Relaxed structures: GaN

Films of GaN with (110) faces were cut to different thicknesses. Each has the bulk's composition, and bare surfaces. The in-plane lattice was held at the bulk's, and all atoms relaxed.

The (110) surface of GaN (F-43m), 11.2 Å film, relaxed in PBE (Quantum ESPRESSO):
14
Lattice="3.216 0 0 0 4.5481 0 0 0 22.5993" pbc="T T F"
N 0.265 3.562 6.436
Ga 1.873 2.654 6.676
Ga 0.265 0.165 8.028
N 1.873 1.28 8.065
Ga 1.873 2.435 9.701
N 0.265 3.573 9.684
Ga 0.265 0.149 11.3
N 1.873 1.289 11.3
Ga 1.873 2.435 12.898
N 0.265 3.573 12.916
N 1.873 1.28 14.534
Ga 0.265 0.165 14.572
Ga 1.873 2.654 15.923
N 0.265 3.562 16.163
